Orthorhombic Co3IrCr3C7 from first principles

The starting structure is that of Nb3Co4B7 (Cmcm), with Nb replaced by Cr, B replaced by C, and the Co on one of its sites replaced by Ir.

Method
VASP relaxed the atoms and the lattice in PBE, with PBE PAW potentials (C, Cr_pv, Co, Ir), a 520 eV cutoff, Gaussian smearing of 0.1 eV and 7×4×7 k-points along the computed cell's own vectors. The spins are collinear and spin–orbit coupling is left out, so no moment has an orbital part. An atom's moment is the part within a sphere round it, so the atoms' moments needn't add up to the cell's. In a test, such moments on V to Ni lay typically 0.2 to 0.4 μB from measured ordered moments. In a test, a search of spin orders like the one below ended with antiparallel spins for three in four known antiferromagnets, and with parallel ones for seven in eight ferromagnets.

Computing times, on virtual CPUs of a shared Intel Xeon server
Method | k-points | Work | Runs | Total CPU time
PBE (VASP) | 7×4×7 | 1 cell of 28 atoms, relaxed | 6 | 12 h
A total includes any relaxation, mostly from another method's geometry, and further runs for band edges, spin states, other properties or references, whose cells and meshes can differ.

A machine-learned potential finds that the relaxed structure, once disturbed, distorts and gains about 82 meV per atom or more. The atoms moved far, or the cell changed much in shape, as it relaxed. So its bonds may not be those of the starting structure. The PBE formation energy is against the pure elements, each relaxed by the same method, and has no fitted corrections. In a test on known compounds, such values lay typically 0.05 eV per atom from measured enthalpies, and over 0.18 in one case of ten.

Structure
The crystal is orthorhombic, Cmcm (No. 63), with a = 3.758 Å, b = 19.566 Å, c = 7.333 Å. These and the sites are of the conventional cell, and the computed one has 28 atoms.

Element | Site | Position | Spin moment in PBE (μB)
C | 4c | 0, 0.0253, 1/4 | 0.00
C | 8f | 0, 0.0899, 0.6470 | −0.03
C | 8f | 0, 0.7067, 0.0108 | −0.10
C | 8f | 0, 0.0168, 0.5887 | 0.01
Cr | 4c | 0, 0.2557, 1/4 | 1.20
Cr | 8f | 0, 0.3875, 0.0196 | 1.56
Co | 4c | 0, 0.5504, 1/4 | −0.32
Co | 8f | 0, 0.1954, 0.5696 | 0.36
Ir | 4c | 0, 0.1361, 1/4 | −0.06

Results
Property | Method and value
Net spin moment of the 28-atom cell | PBE gives 9.23 μB
Formation energy | PBE gives 0.597 eV/atom
Volume | PBE gives 9.63 Å³ per atom

In PBE the state given has antiparallel spins that don't cancel, and no gap or one of under 0.1 eV. Its spins started with sizes of 3 μB on Cr and 2.5 μB on Co. The crystal was first relaxed from a start with parallel spins, and two other patterns of signs were then tried at that geometry. The first state is the one given. The nearest other had antiparallel spins that don't cancel, with a net moment of 7.24 μB for this cell, and lay 4 meV per atom of Co or Cr above it. So small a difference leaves the true order open. The relaxation kept the symmetry of the atoms and their starting spins. Any distortions of under 0.02 Å were then averaged out.

As the formation energy is positive, the crystal is unstable against its elements in this method.